Relaxed structures: TiIr2In

One point defect at a time was put into TiIr2In: Ti vacancy; Ti-on-Ir antisite; N interstitial. The perfect cell has 32 atoms. Its lattice was held, and the atoms relaxed.

TiIr2In (P4/mmm), relaxed in r2SCAN+D3(BJ):
{"group": "P4/mmm", "cell": {"a": 2.975, "c": 7.089}, "sites": [["In", "1d", 0.5, 0.5, 0.5], ["Ir", "2g", 0, 0, 0.2253], ["Ti", "1c", 0.5, 0.5, 0]]}

A neutral Ti vacancy in TiIr2In (P4/mmm), 32-atom cell, relaxed in r2SCAN:
{"group": "I4/mmm", "cell": {"a": 8.458, "c": 14.237}, "sites": [["In", "4d", 0, 0.5, 0.25], ["In", "4e", 0, 0, 0.2514], ["In", "8f", 0.25, 0.25, 0.25], ["Ir", "16n", 0, 0.2485, 0.1144], ["Ir", "16n", 0, 0.2501, 0.3913], ["Ti", "2b", 0, 0, 0.5], ["Ti", "4c", 0, 0.5, 0], ["Ti", "8h", 0.2368, 0.2368, 0]]}

A neutral Ti vacancy in TiIr2In (P4/mmm), 32-atom cell, relaxed in PBEsol:
{"group": "I4/mmm", "cell": {"a": 8.381, "c": 14.272}, "sites": [["In", "4d", 0, 0.5, 0.25], ["In", "4e", 0, 0, 0.2517], ["In", "8f", 0.25, 0.25, 0.25], ["Ir", "16n", 0, 0.2479, 0.114], ["Ir", "16n", 0, 0.2501, 0.3911], ["Ti", "2b", 0, 0, 0.5], ["Ti", "4c", 0, 0.5, 0], ["Ti", "8h", 0.237, 0.237, 0]]}

A neutral Ti vacancy in TiIr2In (P4/mmm), 32-atom cell, relaxed in r2SCAN+D3(BJ):
{"group": "I4/mmm", "cell": {"a": 8.416, "c": 14.179}, "sites": [["In", "4d", 0, 0.5, 0.25], ["In", "4e", 0, 0, 0.2515], ["In", "8f", 0.25, 0.25, 0.25], ["Ir", "16n", 0, 0.248, 0.1144], ["Ir", "16n", 0, 0.2501, 0.3908], ["Ti", "2b", 0, 0, 0.5], ["Ti", "4c", 0, 0.5, 0], ["Ti", "8h", 0.2368, 0.2368, 0]]}

A neutral Ti-on-Ir antisite in TiIr2In (P4/mmm), 32-atom cell, relaxed in r2SCAN:
{"group": "I4mm", "cell": {"a": 8.458, "c": 14.237}, "sites": [["In", "8d", 0, 0.2484, 0.7495], ["In", "8d", 0, 0.2543, 0.2518], ["Ir", "2a", 0, 0, 0.3844], ["Ir", "2a", 0, 0, 0.6179], ["Ir", "2a", 0, 0, 0.8968], ["Ir", "4b", 0, 0.5, 0.1115], ["Ir", "4b", 0, 0.5, 0.3854], ["Ir", "8c", 0.2459, 0.2459, 0.1117], ["Ir", "8c", 0.2486, 0.2486, 0.3871], ["Ti", "2a", 0, 0, 0.1181], ["Ti", "8d", 0, 0.2455, 0.5024], ["Ti", "8d", 0, 0.256, 0.9948]]}

A neutral Ti-on-Ir antisite in TiIr2In (P4/mmm), 32-atom cell, relaxed in PBEsol:
{"group": "I4mm", "cell": {"a": 8.381, "c": 14.272}, "sites": [["In", "8d", 0, 0.2484, 0.7497], ["In", "8d", 0, 0.2535, 0.2516], ["Ir", "2a", 0, 0, 0.385], ["Ir", "2a", 0, 0, 0.6181], ["Ir", "2a", 0, 0, 0.8961], ["Ir", "4b", 0, 0.5, 0.1117], ["Ir", "4b", 0, 0.5, 0.385], ["Ir", "8c", 0.2459, 0.2459, 0.112], ["Ir", "8c", 0.2484, 0.2484, 0.3872], ["Ti", "2a", 0, 0, 0.1171], ["Ti", "8d", 0, 0.2457, 0.5025], ["Ti", "8d", 0, 0.2563, 0.9947]]}

A neutral Ti-on-Ir antisite in TiIr2In (P4/mmm), 32-atom cell, relaxed in r2SCAN+D3(BJ):
{"group": "I4mm", "cell": {"a": 8.416, "c": 14.179}, "sites": [["In", "8d", 0, 0.2484, 0.7496], ["In", "8d", 0, 0.254, 0.2516], ["Ir", "2a", 0, 0, 0.3839], ["Ir", "2a", 0, 0, 0.6182], ["Ir", "2a", 0, 0, 0.8961], ["Ir", "4b", 0, 0.5, 0.1121], ["Ir", "4b", 0, 0.5, 0.3851], ["Ir", "8c", 0.2461, 0.2461, 0.1123], ["Ir", "8c", 0.2487, 0.2487, 0.3867], ["Ti", "2a", 0, 0, 0.1178], ["Ti", "8d", 0, 0.2456, 0.5022], ["Ti", "8d", 0, 0.256, 0.995]]}

A neutral N interstitial in TiIr2In (P4/mmm), 32-atom cell, relaxed in r2SCAN:
{"group": "I4/mmm", "cell": {"a": 8.458, "c": 14.237}, "sites": [["In", "16n", 0, 0.257, 0.2533], ["Ir", "4e", 0, 0, 0.1424], ["Ir", "4e", 0, 0, 0.3828], ["Ir", "8g", 0, 0.5, 0.1089], ["Ir", "16m", 0.2493, 0.2493, 0.3879], ["N", "2a", 0, 0, 0], ["Ti", "8i", 0, 0.242, 0], ["Ti", "8j", 0, 0.2475, 0.5]]}

A neutral N interstitial in TiIr2In (P4/mmm), 32-atom cell, relaxed in PBEsol:
{"group": "I4/mmm", "cell": {"a": 8.381, "c": 14.272}, "sites": [["In", "16n", 0, 0.2564, 0.2533], ["Ir", "4e", 0, 0, 0.1408], ["Ir", "4e", 0, 0, 0.3844], ["Ir", "8g", 0, 0.5, 0.1096], ["Ir", "16m", 0.249, 0.249, 0.3876], ["N", "2a", 0, 0, 0], ["Ti", "8i", 0, 0.2422, 0], ["Ti", "8j", 0, 0.2488, 0.5]]}

A neutral N interstitial in TiIr2In (P4/mmm), 32-atom cell, relaxed in r2SCAN+D3(BJ):
{"group": "I4/mmm", "cell": {"a": 8.416, "c": 14.179}, "sites": [["In", "16n", 0, 0.2572, 0.2532], ["Ir", "4e", 0, 0, 0.1423], ["Ir", "4e", 0, 0, 0.3822], ["Ir", "8g", 0, 0.5, 0.1092], ["Ir", "16m", 0.2494, 0.2494, 0.3874], ["N", "2a", 0, 0, 0], ["Ti", "8i", 0, 0.2422, 0], ["Ti", "8j", 0, 0.2473, 0.5]]}
